Ca2TiNiO6 (P4/mmm)

This crystal was derived from Ca2TiFeO6 (P4/mmm; itself made from CaFeO3 by substitution) by replacing Fe by V, then replacing V by Ni.

Structure relaxed by PBEsol in the program VASP. Relaxed separately: the machine-learned potential PET-OMat-S.

Computing times, on virtual CPUs of a shared server
Method | k-points | One run
PBEsol (VASP) | 6×6×9 | 3.3 min on 1 CPU
PET-OMat-S | n/a | under 1 s on 1 CPU
One run is the wall time to compute the 10-atom cell from scratch, at fixed geometry with those k-points, plus any analysis of its bands, orbitals and charges, which differs between methods.

A machine-learned potential finds that this structure, once disturbed, distorts and gains at least 45 meV per atom. The density of states is a broadened average over interpolated bands, and can be 20% or more from the value at the Fermi level itself. The orbitals' densities at the program's own Fermi level add up to more than the PBEsol density of states. Two such values in three are over 10% too low, and some by half. The properties listed below are for a state with no moment on Ni.

The crystal is tetragonal (P4/mmm). Its primitive cell in POSCAR format:
Ca2TiNiO6
1.0
5.2621 0 0
0 5.2621 0
0 0 3.8342
O Ca Ti Ni
6 2 1 1
Direct
0 0 0.5
0.7557 0.7557 0
0.7557 0.2443 0
0.5 0.5 0.5
0.2443 0.2443 0
0.2443 0.7557 0
0.5 0 0.5
0 0.5 0.5
0.5 0.5 0
0 0 0

Property | Method and value
Formation energy (eV/atom) | PBEsol gives −2.432
Volume per atom (Å³) | PBEsol gives 10.62, PET-OMat-S gives 11.13
Bulk modulus (GPa) | PET-OMat-S gives 138
Density of states at E_F (states/eV per atom) | PBEsol gives 0.39

It has no band gap in PBEsol, and the states at the Fermi level are mainly O p and Ni d.

At 0 K, PET-OMat-S finds it unstable, with imaginary vibration at the zone centre (down to 176i cm⁻¹).